Computed properties of Ca2Ir4InSi3 (P-4m2)

Ca2Ir4InSi3 was modelled from Ca2Ir4ZnGe3 (P-4m2) by replacing Ge by Si, then replacing Zn by In.

Our DFT code relaxed the cell in r2SCAN, with our DFT code's soft PAW datasets, plane waves to 500 eV, Gaussian smearing of 0.1 eV. A copy was also relaxed with the hybrid HSE06 (our DFT code), PBEsol (our DFT code) and the machine-learned potential SevenNet-l3i5.

Computing times, on virtual CPUs of a shared AMD EPYC server
Method | k-points | One run
r2SCAN (our DFT code) | 8×8×4 | 1.7 min on 1 CPU
PBEsol (our DFT code) | 8×8×4 | 72 s on 1 CPU
TPSS (VASP) | 8×8×4 | not given
N12-SX (VASP) | 8×8×4 | not given
HSE06 (our DFT code) | 8×8×4 | 2.6 min on 8 CPUs
SevenNet-l3i5 | n/a | under 1 s on 1 CPU
One run is the wall time to compute the 10-atom cell from scratch, at fixed geometry with those k-points, plus any analysis of its bands, orbitals and charges, which differs between methods. N12-SX (VASP) takes its exact exchange from every second k-point along each axis.

HSE06 tends to make a metal's bands too wide and its moments too large, so a GGA is often nearer to measurement. The density of states is a broadened average over interpolated bands, and can be 20% or more from the value at the Fermi level itself.

The crystal is tetragonal (P-4m2). Its primitive cell in POSCAR format:
Ca2Ir4InSi3
1.0
4.1632 0 0
0 4.1632 0
0 0 10.2214
Ca In Si Ir
2 1 3 4
Direct
0 0.5 0.2423
0.5 0 0.7577
0.5 0.5 0.5
0 0 0.5
0 0.5 0.88
0.5 0 0.12
0 0 0
0.5 0.5 0
0 0.5 0.6491
0.5 0 0.3509

Formation energy (eV/atom): r2SCAN gives −0.809, HSE06 gives −0.816, PBEsol gives −0.728, SevenNet-l3i5 gives −0.730
Volume per atom (Å³): r2SCAN gives 17.72, HSE06 gives 17.62, PBEsol gives 17.50, SevenNet-l3i5 gives 18.17
Bulk modulus (GPa): r2SCAN gives 156, HSE06 gives 158, PBEsol gives 156, SevenNet-l3i5 gives 142
Density of states at E_F (states/eV per atom): r2SCAN gives 0.37, HSE06 gives 0.29, PBEsol gives 0.40
Shear modulus (GPa): r2SCAN gives 51, HSE06 gives 52, PBEsol gives 49, SevenNet-l3i5 gives 28
Debye temperature from elasticity (K): r2SCAN gives 292, HSE06 gives 294, PBEsol gives 287, SevenNet-l3i5 gives 221

It has no band gap in r2SCAN. It has none in N12-SX or HSE06 either.

At 0 K, PBEsol finds no imaginary vibration at the zone centre.